Relaxed structures: NiAgCu4

Films of NiAgCu4 were cut with (10-10) or (11-20) faces. Each has the bulk's composition, and bare surfaces. The in-plane lattice was held at the bulk's, and all atoms relaxed.

NiAgCu4 (P-3m1), spin-polarized, relaxed in PBEsol:
{"group": "P-3m1", "cell": {"a": 2.595, "c": 12.512}, "sites": [["Ag", "1a", 0, 0, 0], ["Cu", "2d", "1/3", "2/3", 0.1825], ["Cu", "2d", "1/3", "2/3", 0.6572], ["Ni", "1b", 0, 0, 0.5]]}

The (10-10) surface of NiAgCu4 (P-3m1), 9.0 Å film, spin-polarized, relaxed in r2SCAN:
24
Lattice="2.6062 0 0 0 12.5963 0 0 0 21.239" pbc="T T F"
Cu 0 2.001 6.809
Cu 0 8.128 6.826
Ag 1.303 12.271 6.776
Ni 1.303 6.205 7.543
Cu 0 4.209 8.013
Cu 0 10.264 8.031
Cu 1.303 2.265 8.832
Cu 1.303 8.301 8.894
Ag 0 12.582 9.348
Ni 0 6.277 9.568
Cu 1.303 4.288 10.212
Cu 1.303 10.359 10.255
Cu 0 2.237 10.984
Cu 0 8.309 11.027
Ni 1.303 6.319 11.671
Ag 1.303 0.014 11.89
Cu 0 4.296 12.345
Cu 0 10.331 12.407
Cu 1.303 2.332 13.208
Cu 1.303 8.387 13.226
Ni 0 6.392 13.696
Cu 1.303 4.468 14.413
Cu 1.303 10.595 14.43
Ag 0 0.325 14.463

The (10-10) surface of NiAgCu4 (P-3m1), 9.0 Å film, spin-polarized, relaxed in PBEsol:
24
Lattice="2.5946 0 0 0 12.512 0 0 0 21.239" pbc="T T F"
Cu 0 2.008 6.8
Cu 0 8.079 6.832
Ag 1.297 12.219 6.84
Ni 1.297 6.177 7.56
Cu 0 4.191 8.013
Cu 0 10.204 8.042
Cu 1.297 2.239 8.826
Cu 1.297 8.243 8.903
Ag 0 12.498 9.367
Ni 0 6.23 9.581
Cu 1.297 4.252 10.207
Cu 1.297 10.298 10.261
Cu 0 2.214 10.978
Cu 0 8.26 11.032
Ni 1.297 6.282 11.658
Ag 1.297 0.014 11.872
Cu 0 4.269 12.336
Cu 0 10.273 12.413
Cu 1.297 2.308 13.197
Cu 1.297 8.321 13.226
Ni 0 6.335 13.679
Ag 0 0.293 14.398
Cu 1.297 4.433 14.407
Cu 1.297 10.504 14.439

The (11-20) surface of NiAgCu4 (P-3m1), 7.8 Å film, spin-polarized, relaxed in r2SCAN:
36
Lattice="12.5963 0 0 0 4.5141 0 0 0 19.4865" pbc="T T F"
Ag 0 2.257 6.077
Cu 10.281 0.713 6.649
Cu 2.315 3.801 6.649
Cu 4.324 0.79 6.725
Cu 8.273 3.724 6.725
Ni 6.298 2.257 6.845
Ag 0 0 7.504
Cu 2.241 1.567 7.746
Cu 10.355 2.947 7.746
Cu 8.317 1.448 7.841
Cu 4.279 3.067 7.841
Ni 6.298 0 7.907
Ag 0 2.257 9.011
Cu 10.368 0.664 9.12
Cu 4.267 0.821 9.142
Ni 6.298 2.257 9.139
Cu 8.329 3.693 9.142
Cu 2.228 3.85 9.12
Ni 6.298 0 10.347
Cu 8.329 1.436 10.345
Cu 4.267 3.078 10.345
Cu 2.228 1.593 10.366
Cu 10.368 2.921 10.366
Ag 0 0 10.476
Cu 4.279 0.81 11.646
Ni 6.298 2.257 11.58
Cu 8.317 3.705 11.646
Cu 10.355 0.69 11.74
Cu 2.241 3.824 11.74
Ag 0 2.257 11.982
Ni 6.298 0 12.641
Cu 2.315 1.544 12.837
Cu 8.273 1.467 12.762
Cu 4.324 3.047 12.762
Cu 10.281 2.97 12.837
Ag 0 0 13.409

The (11-20) surface of NiAgCu4 (P-3m1), 7.8 Å film, spin-polarized, relaxed in PBEsol:
36
Lattice="12.512 0 0 0 4.494 0 0 0 19.4865" pbc="T T F"
Ag 0 2.247 6.127
Cu 10.225 0.712 6.65
Cu 4.292 0.784 6.729
Cu 8.22 3.71 6.729
Cu 2.287 3.782 6.65
Ni 6.256 2.247 6.849
Ag 0 0 7.536
Cu 8.267 1.443 7.849
Cu 2.214 1.558 7.751
Cu 10.298 2.936 7.751
Cu 4.245 3.051 7.849
Ni 6.256 0 7.919
Ag 0 2.247 9.021
Cu 10.31 0.663 9.12
Cu 4.231 0.818 9.142
Ni 6.256 2.247 9.145
Cu 8.281 3.676 9.142
Cu 2.202 3.831 9.12
Ni 6.256 0 10.341
Cu 8.281 1.429 10.344
Cu 4.231 3.065 10.344
Cu 2.202 1.584 10.367
Cu 10.31 2.91 10.367
Ag 0 0 10.466
Cu 4.245 0.804 11.637
Ni 6.256 2.247 11.567
Cu 8.267 3.69 11.637
Cu 10.298 0.689 11.736
Cu 2.214 3.805 11.736
Ag 0 2.247 11.95
Ni 6.256 0 12.638
Cu 2.287 1.535 12.836
Cu 8.22 1.463 12.757
Cu 4.292 3.031 12.757
Cu 10.225 2.959 12.836
Ag 0 0 13.36
